Relaxed structures: CoSi

Films of CoSi with (110) faces were cut to different thicknesses. Each has the bulk's composition, and bare surfaces. The in-plane lattice was held at the bulk's, and all atoms relaxed.

The (110) surface of CoSi (Pm-3m), 5.8 Å film, spin-polarized, relaxed in PBEsol (VASP):
6
Lattice="2.7529 0 0 0 3.8931 0 0 0 16.8931" pbc="T T F"
Si 1.376 0 6.408
Co 0 1.947 6.616
Co 0 0 8.447
Si 1.376 1.947 8.447
Co 0 1.947 10.278
Si 1.376 0 10.485

The (110) surface of CoSi (Pm-3m), 7.8 Å film, spin-polarized, relaxed in PBEsol (VASP):
8
Lattice="2.7529 0 0 0 3.8931 0 0 0 18.8397" pbc="T T F"
Si 1.376 0 6.416
Co 0 1.947 6.629
Si 1.376 1.947 8.429
Co 0 0 8.496
Co 0 1.947 10.344
Si 1.376 0 10.411
Co 0 0 12.21
Si 1.376 1.947 12.424

The (110) surface of CoSi (Pm-3m), 9.7 Å film, spin-polarized, relaxed in PBEsol (VASP):
10
Lattice="2.7529 0 0 0 3.8931 0 0 0 20.7863" pbc="T T F"
Si 1.376 0 6.407
Co 0 1.947 6.626
Si 1.376 1.947 8.427
Co 0 0 8.509
Si 1.376 0 10.393
Co 0 1.947 10.393
Co 0 0 12.277
Si 1.376 1.947 12.359
Co 0 1.947 14.16
Si 1.376 0 14.379

The (110) surface of CoSi (Pm-3m), 11.7 Å film, spin-polarized, relaxed in PBEsol (VASP):
12
Lattice="2.7529 0 0 0 3.8931 0 0 0 22.7329" pbc="T T F"
Si 1.376 0 6.409
Co 0 1.947 6.622
Si 1.376 1.947 8.423
Co 0 0 8.503
Si 1.376 0 10.393
Co 0 1.947 10.403
Co 0 0 12.329
Si 1.376 1.947 12.34
Co 0 1.947 14.23
Si 1.376 0 14.31
Co 0 0 16.11
Si 1.376 1.947 16.324
